Relaxed structures: LaLuO3

Biaxial strain was applied to LaLuO3 in the (0001) plane. Positive strain is tensile. Indices refer to the conventional cell of the ordered crystal (P3m1). The atoms and the rest of the lattice relaxed, so that the only stress is the imposed one.

LaLuO3 (P3m1), -0.8% biaxial strain in the (0001) plane, relaxed in PBE (VASP) (doubtful):
{"group": "P3m1", "cell": {"a": 3.734, "c": 6.048}, "sites": [["La", "1a", 0, 0, 0.2248], ["Lu", "1b", "1/3", "2/3", 0.7309], ["O", "1a", 0, 0, 0.672], ["O", "1b", "1/3", "2/3", 0.3745], ["O", "1c", "2/3", "1/3", 0.9978]]}

LaLuO3 (P3m1), -1.6% biaxial strain in the (0001) plane, relaxed in PBE (VASP) (doubtful):
{"group": "P3m1", "cell": {"a": 3.704, "c": 6.1}, "sites": [["La", "1a", 0, 0, 0.2252], ["Lu", "1b", "1/3", "2/3", 0.7313], ["O", "1a", 0, 0, 0.6709], ["O", "1b", "1/3", "2/3", 0.3758], ["O", "1c", "2/3", "1/3", 0.9968]]}

LaLuO3 (P3m1), -2.4% biaxial strain in the (0001) plane, relaxed in PBE (VASP) (doubtful):
{"group": "P3m1", "cell": {"a": 3.674, "c": 6.152}, "sites": [["La", "1a", 0, 0, 0.2255], ["Lu", "1b", "1/3", "2/3", 0.732], ["O", "1a", 0, 0, 0.6697], ["O", "1b", "1/3", "2/3", 0.3771], ["O", "1c", "2/3", "1/3", 0.9957]]}

LaLuO3 (P3m1), -2.4% biaxial strain in the (0001) plane, other dimensions held, relaxed in PBE (VASP) (doubtful):
{"group": "P3m1", "cell": {"a": 3.674, "c": 5.996}, "sites": [["La", "1a", 0, 0, 0.2261], ["Lu", "1b", "1/3", "2/3", 0.7353], ["O", "1a", 0, 0, 0.6695], ["O", "1b", "1/3", "2/3", 0.3757], ["O", "1c", "2/3", "1/3", 0.9933]]}
